Trigonal NbZr3Se6Te2 from first principles

This crystal was modelled from NbMo3Se6Te2 (P3m1; itself made from MoSe2 by substitution) by replacing Mo by Zr.

How was it computed?
Structure relaxed by r2SCAN+D3(BJ) in the program VASP. Also run on that structure: OFR2 (VASP). Relaxed separately: rev-vdW-DF2 (VASP).

Computing times, on virtual CPUs of a shared AMD EPYC server
Method | k-points | One run
r2SCAN+D3(BJ) (VASP) | 10×10×1 | not given
r2SCAN+D3(BJ) (GPAW) | 10×10×1 | 3.3 min on 8 CPUs
rev-vdW-DF2 (VASP) | 10×10×1 | not given
OFR2 (VASP) | 10×10×1 | not given
One run is the wall time to compute the 12-atom cell from scratch, at fixed geometry with those k-points, plus any analysis of its bands, orbitals and charges, which differs between methods.

OFR2 is an orbital-free form of r2SCAN, made for metals, which takes the density's Laplacian in place of the kinetic energy density. The density of states is a broadened average over interpolated bands, and can be 20% or more from the value at the Fermi level itself.

Where are the atoms?
The crystal is trigonal (P3m1). Its primitive cell in extended XYZ format, in Å:
12
Lattice="1.8441 -3.194 0 1.8441 3.194 0 0 0 26.397" pbc="T T T"
Se 1.844 1.065 11.814
Se 1.844 1.065 8.472
Se 1.844 -1.065 1.607
Se 1.844 -1.065 18.055
Se 1.844 1.065 21.127
Se 1.844 -1.065 14.878
Nb 1.844 1.065 16.466
Zr 1.844 -1.065 10.149
Zr 1.844 1.065 3.208
Zr 1.844 -1.065 22.72
Te 1.844 -1.065 5.185
Te 1.844 1.065 24.701

What does the calculation predict?
Property | Method and value
Formation energy (eV/atom) | r2SCAN+D3(BJ) gives −1.150, rev-vdW-DF2 gives −0.993
Volume per atom (Å³) | r2SCAN+D3(BJ) gives 25.91, rev-vdW-DF2 gives 25.49
Density of states within 0.4 eV of E_F (states/eV per atom) | r2SCAN+D3(BJ) gives 0.43, rev-vdW-DF2 gives 0.60, OFR2 gives 0.50

It has no band gap in r2SCAN+D3(BJ). The hybrid HSE06+D3(BJ) in the program VASP has no result, as it failed a test of convergence.